Relaxed structures: ZrSb2

Biaxial strain was applied to ZrSb2 in the (100) plane. Positive strain is tensile. The atoms and the rest of the lattice relaxed, so that the only stress is the imposed one.

ZrSb2 (Fddd), -0.75% biaxial strain in the (100) plane, relaxed in PBE (VASP):
{"group": "Fddd", "origin": 2, "cell": {"a": 5.66, "b": 9.322, "c": 10.597}, "sites": [["Sb", "16f", 0.125, 0.2945, 0.125], ["Zr", "8b", 0.125, 0.125, 0.625]]}

ZrSb2 (Fddd), -1.5% biaxial strain in the (100) plane, relaxed in PBE (VASP):
{"group": "Fddd", "origin": 2, "cell": {"a": 5.696, "b": 9.251, "c": 10.517}, "sites": [["Sb", "16f", 0.125, 0.2945, 0.125], ["Zr", "8b", 0.125, 0.125, 0.625]]}

ZrSb2 (Fddd), -2.25% biaxial strain in the (100) plane, relaxed in PBE (VASP):
{"group": "Fddd", "origin": 2, "cell": {"a": 5.741, "b": 9.181, "c": 10.437}, "sites": [["Sb", "16f", 0.125, 0.2946, 0.125], ["Zr", "8b", 0.125, 0.125, 0.625]]}

ZrSb2 (Fddd), -2.25% biaxial strain in the (100) plane, other dimensions held, relaxed in PBE (VASP):
{"group": "Fddd", "origin": 2, "cell": {"a": 5.627, "b": 9.181, "c": 10.437}, "sites": [["Sb", "16f", 0.125, 0.294, 0.125], ["Zr", "8b", 0.125, 0.125, 0.625]]}
